Relaxed structures: In2S3

In In2S3, one In atom in 12 was replaced by Cr, As or Nb. All runs used one cell of 30 atoms, in which the atoms and the lattice relaxed.

In2S3 (R-3c), relaxed in N12 (VASP):
{"group": "R-3c", "cell": {"a": 6.53, "c": 17.552}, "sites": [["In", "12c", 0, 0, 0.1443], ["S", "18e", 0, 0.2979, 0.75]]}

Cr substituting for In in In2S3 (R-3c), 1 in 12, spin-polarized, relaxed in r2SCAN (VASP):
30
Lattice="-6.5574 0 0 3.2787 -5.6789 0 0 0 17.6045" pbc="T T T"
In -3.279 -1.893 0.326
S -0.988 -5.493 1.447
S 1.972 -3.788 1.447
S -0.984 -2.077 1.447
In 0 0 2.589
In 0 -3.786 3.317
S 1.315 -5.676 4.425
S -2.295 -3.98 4.425
S 0.979 -1.702 4.425
In -3.279 -1.893 5.54
In 0 0 6.314
S -4.265 -3.578 7.389
S -1.326 -1.904 7.389
S -4.245 -0.197 7.389
In 0 -3.786 8.487
In -3.279 -1.893 9.301
S 1.151 -5.495 10.316
S -2.055 -3.928 10.316
S 0.905 -1.935 10.316
Cr 0 0 11.523
In 0 -3.786 12.01
S 2.329 -4.034 13.101
S -0.95 -1.645 13.101
S -4.658 0 13.101
In -3.279 -1.893 14.177
In 0 0 15.042
S -2.274 -3.571 16.061
S -5.234 -1.924 16.061
S -2.327 -0.184 16.061
In 0 -3.786 17.228

Cr substituting for In in In2S3 (R-3c), 1 in 12, spin-polarized, relaxed in PBEsol (VASP):
30
Lattice="-6.5228 0 0 3.2614 -5.6489 0 0 0 17.4562" pbc="T T T"
In -3.261 -1.883 0.327
S -0.974 -5.452 1.434
S 1.947 -3.767 1.434
S -0.973 -2.079 1.434
In 0 0 2.555
In 0 -3.766 3.307
S 1.326 -5.644 4.397
S -2.289 -3.975 4.397
S 0.963 -1.679 4.397
In -3.261 -1.883 5.48
In 0 0 6.293
S -4.235 -3.542 7.339
S -1.337 -1.897 7.339
S -4.212 -0.21 7.339
In 0 -3.766 8.418
In -3.261 -1.883 9.251
S 1.171 -5.459 10.24
S -2.052 -3.933 10.24
S 0.881 -1.906 10.24
Cr 0 0 11.409
In 0 -3.766 11.922
S -1.406 -5.647 12.972
S 2.332 -4.043 12.972
S -0.926 -1.608 12.972
In -3.261 -1.883 14.005
In 0 0 14.941
S -2.264 -3.53 15.909
S -5.187 -1.923 15.909
S -2.333 -0.196 15.909
In 0 -3.766 17.065

Cr substituting for In in In2S3 (R-3c), 1 in 12, spin-polarized, relaxed in N12 (VASP):
30
Lattice="-6.4811 0 0 3.2405 -5.6128 0 0 0 17.3969" pbc="T T T"
In -3.241 -1.871 0.335
S -0.97 -5.419 1.428
S 1.938 -3.743 1.428
S -0.968 -2.063 1.428
In 0 0 2.539
In 0 -3.742 3.3
S 1.312 -5.609 4.378
S -2.273 -3.945 4.378
S 0.961 -1.672 4.378
In -3.241 -1.871 5.457
In 0 0 6.274
S -4.209 -3.525 7.314
S -1.324 -1.882 7.314
S -4.189 -0.205 7.314
In 0 -3.742 8.378
In -3.241 -1.871 9.23
S 1.164 -5.429 10.208
S -2.043 -3.906 10.208
S 0.88 -1.89 10.208
Cr 0 0 11.379
In 0 -3.742 11.873
S -4.167 -4.007 12.926
S -0.928 -1.605 12.926
S -4.627 -0.001 12.926
In -3.241 -1.871 13.967
In 0 0 14.88
S -2.252 -3.518 15.86
S -5.161 -1.903 15.86
S -2.308 -0.192 15.86
In 0 -3.742 17

As substituting for In in In2S3 (R-3c), 1 in 12, relaxed in r2SCAN (VASP):
30
Lattice="-6.5888 0 0 3.2944 -5.7061 0 0 0 17.7329" pbc="T T T"
In -3.294 -1.902 0.372
S -0.988 -5.514 1.475
S 1.974 -3.805 1.475
S -0.987 -2.094 1.475
In 0 0 2.586
In 0 -3.804 3.332
S 1.321 -5.705 4.439
S -2.307 -3.998 4.439
S 0.985 -1.709 4.439
In -3.294 -1.902 5.54
In 0 0 6.303
S -4.281 -3.604 7.398
S -1.327 -1.905 7.398
S -4.275 -0.196 7.398
In 0 -3.804 8.485
In -3.294 -1.902 9.272
S 1.054 -5.508 10.339
S -2.003 -3.865 10.339
S 0.948 -2.039 10.339
As 0 0 11.531
In 0 -3.804 12.149
S -4.283 -3.991 13.282
S -0.991 -1.714 13.282
S -4.609 -0.002 13.282
In -3.294 -1.902 14.404
In 0 0 15.131
S -2.307 -3.614 16.245
S -5.271 -1.902 16.245
S -2.306 -0.191 16.245
In 0 -3.804 17.356

As substituting for In in In2S3 (R-3c), 1 in 12, relaxed in PBEsol (VASP):
30
Lattice="-6.5599 0 0 3.28 -5.6811 0 0 0 17.605" pbc="T T T"
In -3.28 -1.894 0.385
S -0.976 -5.476 1.462
S 1.95 -3.788 1.462
S -0.974 -2.098 1.462
In 0 0 2.556
In 0 -3.787 3.327
S 1.331 -5.679 4.407
S -2.304 -3.994 4.407
S 0.973 -1.688 4.407
In -3.28 -1.894 5.486
In 0 0 6.279
S -4.255 -3.574 7.345
S -1.337 -1.898 7.345
S -4.248 -0.209 7.345
In 0 -3.787 8.414
In -3.28 -1.894 9.225
S 1.052 -5.474 10.261
S -1.986 -3.855 10.261
S 0.935 -2.034 10.261
As 0 0 11.463
In 0 -3.787 12.05
S -1.327 -5.677 13.184
S 2.3 -3.992 13.184
S -0.973 -1.693 13.184
In -3.28 -1.894 14.277
In 0 0 15.049
S -2.302 -3.581 16.123
S -5.23 -1.897 16.123
S -2.308 -0.204 16.123
In 0 -3.787 17.218

As substituting for In in In2S3 (R-3c), 1 in 12, relaxed in N12 (VASP):
30
Lattice="-6.517 0 0 3.2585 -5.6439 0 0 0 17.5391" pbc="T T T"
In -3.259 -1.881 0.389
S -0.972 -5.444 1.456
S 1.942 -3.764 1.456
S -0.97 -2.08 1.456
In 0 0 2.54
In 0 -3.763 3.319
S 1.318 -5.643 4.39
S -2.287 -3.964 4.39
S 0.969 -1.681 4.39
In -3.259 -1.881 5.461
In 0 0 6.26
S -4.229 -3.555 7.318
S -1.324 -1.885 7.318
S -4.223 -0.204 7.318
In 0 -3.763 8.376
In -3.259 -1.881 9.199
S 1.047 -5.442 10.227
S -1.978 -3.83 10.227
S 0.93 -2.016 10.227
As 0 0 11.418
In 0 -3.763 12.01
S -1.316 -5.641 13.132
S 2.285 -3.963 13.132
S -0.969 -1.684 13.132
In -3.259 -1.881 14.218
In 0 0 14.994
S -2.286 -3.562 16.062
S -5.2 -1.884 16.062
S -2.29 -0.198 16.062
In 0 -3.763 17.147

Nb substituting for In in In2S3 (R-3c), 1 in 12, spin-polarized, relaxed in r2SCAN (VASP) (doubtful: two programs disagree under PBEsol):
30
Lattice="-6.5975 0 0 3.2988 -5.7136 0 0 0 17.6734" pbc="T T T"
In -3.299 -1.905 0.361
S -0.991 -5.523 1.462
S 1.98 -3.811 1.462
S -0.989 -2.094 1.462
In 0 0 2.584
In 0 -3.809 3.327
S 1.323 -5.712 4.429
S -2.309 -4.004 4.429
S 0.986 -1.712 4.429
In -3.299 -1.905 5.531
In 0 0 6.295
S -4.286 -3.608 7.389
S -1.329 -1.908 7.389
S -4.281 -0.197 7.389
In 0 -3.809 8.472
In -3.299 -1.905 9.257
S 1.109 -5.53 10.338
S -2.045 -3.909 10.338
S 0.936 -1.989 10.338
Nb 0 0 11.472
In 0 -3.809 12.128
S -1.36 -5.713 13.203
S 2.329 -4.035 13.203
S -0.968 -1.679 13.203
In -3.299 -1.905 14.293
In 0 0 15.138
S -2.298 -3.601 16.16
S -5.268 -1.924 16.16
S -2.33 -0.189 16.16
In 0 -3.809 17.302

Nb substituting for In in In2S3 (R-3c), 1 in 12, spin-polarized, relaxed in PBEsol (VASP) (doubtful):
30
Lattice="-6.5705 0 0 3.2853 -5.6903 0 0 0 17.5218" pbc="T T T"
In -3.285 -1.897 0.361
S -0.979 -5.49 1.45
S 1.959 -3.793 1.45
S -0.979 -2.097 1.45
In 0 0 2.548
In 0 -3.794 3.314
S 1.334 -5.686 4.399
S -2.306 -4.002 4.399
S 0.972 -1.693 4.399
In -3.285 -1.897 5.468
In 0 0 6.267
S -4.258 -3.579 7.336
S -1.342 -1.898 7.336
S -4.256 -0.214 7.336
In 0 -3.794 8.378
In -3.285 -1.897 9.203
S 1.145 -5.491 10.256
S -2.043 -3.936 10.256
S 0.898 -1.953 10.256
Nb 0 0 11.354
In 0 -3.794 12.054
S -4.226 -4.053 13.077
S -0.947 -1.633 13.077
S -4.683 -0.004 13.077
In -3.285 -1.897 14.126
In 0 0 15.037
S -2.288 -3.566 16.009
S -5.229 -1.926 16.009
S -2.338 -0.199 16.009
In 0 -3.794 17.14

Nb substituting for In in In2S3 (R-3c), 1 in 12, spin-polarized, relaxed in N12 (VASP) (doubtful):
30
Lattice="-6.5333 0 0 3.2667 -5.658 0 0 0 17.4568" pbc="T T T"
In -3.267 -1.886 0.367
S -0.975 -5.463 1.445
S 1.952 -3.771 1.445
S -0.977 -2.082 1.445
In 0 0 2.53
In 0 -3.772 3.307
S 1.321 -5.655 4.38
S -2.291 -3.975 4.38
S 0.97 -1.687 4.38
In -3.267 -1.886 5.442
In 0 0 6.247
S -4.236 -3.564 7.307
S -1.328 -1.887 7.307
S -4.235 -0.207 7.307
In 0 -3.772 8.328
In -3.267 -1.886 9.186
S 1.146 -5.464 10.218
S -2.039 -3.918 10.218
S 0.893 -1.933 10.218
Nb 0 0 11.322
In 0 -3.772 12.009
S -4.203 -4.019 13.027
S -0.951 -1.63 13.027
S -4.646 -0.009 13.027
In -3.267 -1.886 14.077
In 0 0 14.975
S -2.276 -3.556 15.954
S -5.208 -1.909 15.954
S -2.316 -0.193 15.954
In 0 -3.772 17.07
